Relaxed structures: Sn3Si5Ge8

One point defect at a time was put into Sn3Si5Ge8: Si-on-Ge antisite (site 7 of 8); Ge vacancy (site 8 of 8); Sn vacancy (site 1 of 3). The perfect cell has 48 atoms. Its lattice was held, and the atoms relaxed.

A neutral Si-on-Ge antisite (site 7 of 8) in Sn3Si5Ge8 (R3m), 48-atom cell, relaxed in r2SCAN:
48
Lattice="0 7.0518 0 -6.107 3.5259 0 -2.0357 1.1753 26.7133" pbc="T T T"
Si -2.032 3.528 0.103
Si -4.075 7.054 0.103
Si -6.107 10.574 0.103
Ge -4.07 2.352 0.858
Ge -6.107 5.874 0.858
Ge -2.038 5.878 0.858
Si -4.07 2.351 3.269
Si -6.107 5.875 3.269
Si -2.037 5.877 3.269
Ge -2.036 1.175 4.021
Ge -4.072 4.701 4.021
Ge -6.107 8.227 4.017
Sn -2.036 1.175 6.67
Sn -4.071 4.701 6.67
Sn -6.107 8.227 6.667
Ge -2.035 3.526 7.684
Ge -4.071 7.052 7.684
Ge -6.107 10.577 7.684
Si -6.107 3.526 10.07
Si -2.035 3.526 10.07
Si -4.071 7.052 10.07
Ge -4.071 2.351 10.824
Ge -6.107 5.876 10.824
Ge -2.036 5.877 10.826
Si -4.071 2.35 13.234
Si -6.107 5.876 13.234
Si -2.036 5.876 13.238
Ge -2.036 1.177 13.986
Ge -4.073 4.7 13.986
Ge -6.105 8.226 13.985
Sn -2.036 1.177 16.635
Sn -4.073 4.701 16.635
Sn -6.106 8.226 16.635
Ge -2.036 3.53 17.653
Ge -4.069 7.05 17.653
Ge -6.11 10.576 17.653
Si -2.035 3.558 20.041
Si -4.043 7.035 20.041
Si -6.135 10.561 20.041
Ge -4.071 2.35 20.781
Ge -6.107 5.876 20.781
Si -2.035 5.876 20.772
Sn -4.071 2.351 23.427
Sn -6.107 5.876 23.427
Sn -2.036 5.876 23.386
Ge -4.064 4.706 24.431
Ge -6.114 8.231 24.431
Ge -2.036 8.219 24.431

A neutral Si-on-Ge antisite (site 7 of 8) in Sn3Si5Ge8 (R3m), 48-atom cell, relaxed in PBEsol (doubtful: it relaxed to a cell whose proportions differ from the given one's by over 8%):
48
Lattice="0 7.0426 0 -6.0991 3.5213 0 -2.033 1.1738 26.6616" pbc="T T T"
Si -2.029 3.524 0.113
Si -4.07 7.045 0.113
Si -6.099 10.56 0.113
Ge -4.064 2.349 0.856
Ge -6.099 5.866 0.856
Ge -2.035 5.87 0.857
Si -4.065 2.348 3.265
Si -6.099 5.867 3.265
Si -2.035 5.87 3.266
Ge -2.033 1.174 4.007
Ge -4.066 4.695 4.007
Ge -6.099 8.216 4.003
Sn -2.033 1.174 6.65
Sn -4.066 4.695 6.65
Sn -6.099 8.216 6.646
Ge -2.032 3.522 7.674
Ge -4.066 7.043 7.674
Ge -6.099 10.563 7.674
Si -6.1 3.521 10.059
Si -2.033 3.522 10.059
Si -4.066 7.043 10.059
Ge -4.066 2.348 10.801
Ge -6.099 5.869 10.801
Ge -2.033 5.869 10.804
Si -4.066 2.348 13.21
Si -6.099 5.869 13.21
Si -2.033 5.869 13.214
Ge -2.033 1.176 13.951
Ge -4.068 4.694 13.951
Ge -6.098 8.216 13.951
Sn -2.033 1.176 16.595
Sn -4.068 4.694 16.595
Sn -6.097 8.215 16.594
Ge -2.033 3.525 17.621
Ge -4.063 7.041 17.621
Ge -6.102 10.562 17.621
Si -2.033 3.555 20.008
Si -4.037 7.026 20.008
Si -6.129 10.547 20.008
Ge -4.066 2.348 20.737
Ge -6.099 5.869 20.737
Si -2.033 5.869 20.728
Sn -2.033 5.869 23.333
Sn -4.066 2.347 23.377
Sn -6.099 5.869 23.377
Ge -4.058 4.7 24.39
Ge -6.107 8.221 24.39
Ge -2.033 8.207 24.39

A neutral Ge vacancy (site 8 of 8) in Sn3Si5Ge8 (R3m), 48-atom cell, relaxed in r2SCAN:
47
Lattice="0 7.0518 0 -6.107 3.5259 0 -2.0357 1.1753 26.7133" pbc="T T T"
Si -4.083 7.063 0.064
Si -0.015 7.056 0.064
Ge -4.059 2.376 0.784
Ge -6.153 5.903 0.768
Ge -2.051 5.853 0.784
Si -4.07 2.361 3.207
Si -6.127 5.888 3.197
Si -2.044 5.87 3.207
Ge -4.084 4.708 3.957
Ge -6.112 8.233 3.957
Ge -2.043 8.229 3.957
Sn -2.039 1.178 6.618
Sn -4.077 4.704 6.618
Sn -6.111 8.229 6.618
Ge -2.04 3.528 7.661
Ge -4.075 7.054 7.661
Ge -6.111 10.579 7.661
Si -2.036 3.526 10.056
Si -4.072 7.053 10.056
Si -6.109 10.578 10.056
Ge -4.072 2.353 10.821
Ge -6.106 5.876 10.821
Ge -2.038 5.876 10.821
Si -4.07 2.353 13.242
Si -6.104 5.875 13.243
Si -2.037 5.875 13.242
Ge -2.035 1.174 13.996
Ge -4.07 4.7 14.015
Ge -6.106 8.227 13.996
Sn -4.065 4.698 16.687
Sn -6.102 8.225 16.655
Sn -2.032 8.224 16.655
Ge -2.017 3.515 17.711
Ge -4.068 7.061 17.71
Ge -6.113 10.57 17.71
Si -6.095 3.523 20.111
Si -2.024 3.519 20.111
Si -4.063 7.043 20.111
Ge -4.06 2.36 20.867
Ge -6.079 5.86 20.89
Ge -2.039 5.862 20.867
Sn -4.048 2.788 23.551
Sn -5.705 5.644 23.595
Sn -2.403 5.637 23.551
Ge -6.091 8.231 24.375
Ge -2.031 8.211 24.375
Si -4.099 4.717 26.597

A neutral Ge vacancy (site 8 of 8) in Sn3Si5Ge8 (R3m), 48-atom cell, relaxed in PBEsol (doubtful: it relaxed to a cell whose proportions differ from the given one's by over 8%):
47
Lattice="0 7.0426 0 -6.0991 3.5213 0 -2.033 1.1738 26.6616" pbc="T T T"
Si -4.072 7.048 0.049
Si -0.008 7.045 0.049
Ge -4.037 2.374 0.745
Ge -2.041 5.831 0.745
Ge -6.145 5.895 0.737
Si -4.056 2.359 3.169
Si -6.119 5.88 3.165
Si -2.038 5.855 3.169
Ge -4.077 4.701 3.922
Ge -6.097 8.222 3.921
Ge -2.037 8.212 3.921
Sn -4.071 4.698 6.582
Sn -6.1 8.219 6.581
Sn -2.035 8.216 6.581
Ge -2.035 3.523 7.637
Ge -4.068 7.045 7.641
Ge -6.102 10.565 7.641
Si -2.033 3.521 10.036
Si -4.067 7.044 10.039
Si -6.101 10.564 10.039
Ge -4.066 2.35 10.801
Ge -6.098 5.868 10.801
Ge -2.035 5.867 10.801
Si -4.065 2.351 13.225
Si -6.096 5.867 13.225
Si -2.036 5.867 13.225
Ge -2.033 1.173 13.975
Ge -4.066 4.695 13.999
Ge -6.099 8.217 13.975
Sn -6.097 8.216 16.634
Sn -2.032 8.215 16.634
Sn -4.063 4.693 16.672
Ge -2.016 3.511 17.706
Ge -4.064 7.057 17.706
Ge -6.11 10.556 17.706
Si -6.091 3.52 20.11
Si -2.027 3.518 20.108
Si -4.061 7.036 20.11
Ge -4.059 2.36 20.868
Ge -6.077 5.856 20.88
Ge -2.04 5.857 20.868
Sn -4.053 2.819 23.555
Sn -5.679 5.627 23.577
Sn -2.435 5.622 23.555
Ge -6.09 8.219 24.31
Ge -2.031 8.208 24.31
Si -4.08 4.703 26.447

A neutral Sn vacancy (site 1 of 3) in Sn3Si5Ge8 (R3m), 48-atom cell, relaxed in r2SCAN:
47
Lattice="0 7.0518 0 -6.107 3.5259 0 -2.0357 1.1753 26.7133" pbc="T T T"
Si -6.107 3.527 0.186
Si -2.038 3.527 0.185
Si -4.072 7.051 0.186
Ge -4.072 2.362 0.948
Ge -6.099 5.872 0.947
Ge -2.046 5.871 0.948
Si -4.073 2.358 3.381
Si -6.102 5.874 3.379
Si -2.043 5.874 3.381
Ge -2.036 1.176 4.114
Ge -4.074 4.703 4.14
Ge -6.108 8.227 4.114
Sn -2.034 1.176 6.789
Sn -6.107 8.225 6.789
Ge -5.651 3.786 7.54
Ge -2.49 3.788 7.544
Ge -4.069 6.527 7.54
Si -6.07 3.546 9.949
Si -4.07 7.01 9.949
Si -2.07 3.546 9.952
Ge -6.116 5.882 10.737
Ge -2.023 5.882 10.737
Ge -4.07 9.389 10.737
Si -6.12 5.884 13.161
Si -2.02 5.884 13.161
Si -4.07 9.385 13.161
Ge -2.034 1.175 13.933
Ge -4.07 4.7 13.893
Ge -6.106 8.226 13.933
Sn -2.035 1.176 16.592
Sn -4.072 4.701 16.567
Sn -6.107 8.227 16.592
Ge -6.102 3.528 17.629
Ge -2.041 3.529 17.629
Ge -4.071 7.047 17.629
Si -6.105 3.527 20.026
Si -2.038 3.527 20.026
Si -4.071 7.049 20.026
Ge -6.108 5.877 20.787
Ge -2.035 5.877 20.788
Ge -4.071 9.401 20.788
Sn -4.073 2.351 23.453
Sn -6.109 5.878 23.453
Sn -2.036 5.877 23.453
Ge -4.073 4.702 24.498
Ge -6.108 8.229 24.5
Ge -2.038 8.227 24.5

A neutral Sn vacancy (site 1 of 3) in Sn3Si5Ge8 (R3m), 48-atom cell, relaxed in PBEsol (doubtful: it relaxed to a cell whose proportions differ from the given one's by over 8%):
47
Lattice="0 7.0426 0 -6.0991 3.5213 0 -2.033 1.1738 26.6616" pbc="T T T"
Si -2.032 3.521 0.227
Si -4.067 7.047 0.229
Si -6.103 10.563 0.229
Ge -4.067 2.363 0.993
Ge -6.087 5.862 0.991
Ge -2.047 5.861 0.993
Si -4.067 2.372 3.427
Si -6.08 5.858 3.424
Si -2.054 5.858 3.427
Ge -2.033 1.175 4.125
Ge -6.1 8.216 4.125
Ge -4.068 4.696 4.297
Sn -2.031 1.175 6.795
Sn -6.099 8.214 6.795
Ge -5.589 3.813 7.467
Ge -2.541 3.815 7.473
Ge -4.064 6.455 7.467
Si -6.061 3.542 9.878
Si -2.068 3.541 9.881
Si -4.065 6.999 9.878
Ge -6.109 5.875 10.669
Ge -2.02 5.876 10.669
Ge -4.065 9.375 10.669
Si -6.114 5.877 13.096
Si -2.015 5.878 13.096
Si -4.065 9.37 13.096
Ge -4.065 4.695 13.823
Ge -2.032 1.173 13.872
Ge -6.098 8.215 13.872
Sn -2.033 1.174 16.532
Sn -4.066 4.695 16.499
Sn -6.099 8.216 16.532
Ge -6.093 3.524 17.586
Ge -2.039 3.525 17.586
Ge -4.065 7.035 17.586
Si -6.097 3.523 19.988
Si -2.036 3.523 19.989
Si -4.067 7.04 19.988
Ge -6.101 5.87 20.754
Ge -2.032 5.87 20.752
Ge -4.066 9.389 20.752
Sn -6.102 5.87 23.423
Sn -2.034 5.87 23.419
Sn -4.067 9.39 23.419
Ge -4.066 4.695 24.483
Ge -6.1 8.22 24.486
Ge -2.037 8.215 24.486
